Relaxed structures: BaTa2F6

In BaTa2F6, a fraction x of the Ta atoms was replaced by Nb. Every composition used one cell of 9 atoms with 2 of these sites, and the atoms and the lattice relaxed.

BaTa2F6 (P-31m), relaxed in HSE06 (our DFT code):
{"group": "P-31m", "cell": {"a": 4.751, "c": 6.892}, "sites": [["Ba", "1a", 0, 0, 0], ["F", "6k", 0, 0.3804, 0.2647], ["Ta", "2d", "1/3", "2/3", 0.5]]}

BaTa2F6 (P-31m), relaxed in optPBE-vdW (VASP):
{"group": "P-31m", "cell": {"a": 4.815, "c": 6.898}, "sites": [["Ba", "1a", 0, 0, 0], ["F", "6k", 0, 0.3859, 0.2604], ["Ta", "2d", "1/3", "2/3", 0.5]]}

BaTa2F6 (P-31m), relaxed in LDA (GPAW):
{"group": "P-31m", "cell": {"a": 4.677, "c": 6.685}, "sites": [["Ba", "1a", 0, 0, 0], ["F", "6k", 0, 0.3926, 0.2599], ["Ta", "2d", "1/3", "2/3", 0.5]]}

BaTa2F6 (P-31m), relaxed in HISS+SOC (our DFT code):
{"group": "P-31m", "cell": {"a": 4.743, "c": 6.916}, "sites": [["Ba", "1a", 0, 0, 0], ["F", "6k", 0, 0.3752, 0.2667], ["Ta", "2d", "1/3", "2/3", 0.5]]}

BaTaNbF6 (P312), relaxed in PBEsol (our DFT code):
{"group": "P312", "cell": {"a": 4.749, "c": 6.81}, "sites": [["Ba", "1a", 0, 0, 0], ["F", "6l", 0.3797, 0.0054, 0.2655], ["Nb", "1d", "1/3", "2/3", 0.5], ["Ta", "1f", "2/3", "1/3", 0.5]]}

BaTaNbF6 (P312), relaxed in r2SCAN (our DFT code):
{"group": "P312", "cell": {"a": 4.757, "c": 6.906}, "sites": [["Ba", "1a", 0, 0, 0], ["F", "6l", 0.377, 0.0063, 0.2675], ["Nb", "1d", "1/3", "2/3", 0.5], ["Ta", "1f", "2/3", "1/3", 0.5]]}

BaTaNbF6 (P312), relaxed in optPBE-vdW (VASP):
{"group": "P312", "cell": {"a": 4.823, "c": 6.909}, "sites": [["Ba", "1a", 0, 0, 0], ["F", "6l", 0.3797, 0.0054, 0.2645], ["Nb", "1d", "1/3", "2/3", 0.5], ["Ta", "1f", "2/3", "1/3", 0.5]]}

BaTaNbF6 (P312), relaxed in LDA (GPAW):
{"group": "P312", "cell": {"a": 4.674, "c": 6.722}, "sites": [["Ba", "1a", 0, 0, 0], ["F", "6l", 0.384, 0.0038, 0.2648], ["Nb", "1d", "1/3", "2/3", 0.5], ["Ta", "1f", "2/3", "1/3", 0.5]]}

BaTaNbF6 (P312), relaxed in HISS+SOC (our DFT code):
{"group": "P312", "cell": {"a": 4.752, "c": 6.913}, "sites": [["Ba", "1a", 0, 0, 0], ["F", "6l", 0.3711, 0.0071, 0.2701], ["Nb", "1d", "1/3", "2/3", 0.5], ["Ta", "1f", "2/3", "1/3", 0.5]]}

BaNb2F6 (P-31m), relaxed in PBEsol (our DFT code):
{"group": "P-31m", "cell": {"a": 4.758, "c": 6.812}, "sites": [["Ba", "1a", 0, 0, 0], ["F", "6k", 0, 0.3695, 0.2688], ["Nb", "2d", "1/3", "2/3", 0.5]]}

BaNb2F6 (P-31m), relaxed in r2SCAN (our DFT code):
{"group": "P-31m", "cell": {"a": 4.77, "c": 6.907}, "sites": [["Ba", "1a", 0, 0, 0], ["F", "6k", 0, 0.3671, 0.2703], ["Nb", "2d", "1/3", "2/3", 0.5]]}

BaNb2F6 (P-31m), relaxed in optPBE-vdW (VASP):
{"group": "P-31m", "cell": {"a": 4.834, "c": 6.908}, "sites": [["Ba", "1a", 0, 0, 0], ["F", "6k", 0, 0.3697, 0.268], ["Nb", "2d", "1/3", "2/3", 0.5]]}

BaNb2F6 (P-31m), relaxed in LDA (GPAW):
{"group": "P-31m", "cell": {"a": 4.673, "c": 6.738}, "sites": [["Ba", "1a", 0, 0, 0], ["F", "6k", 0, 0.3736, 0.2688], ["Nb", "2d", "1/3", "2/3", 0.5]]}
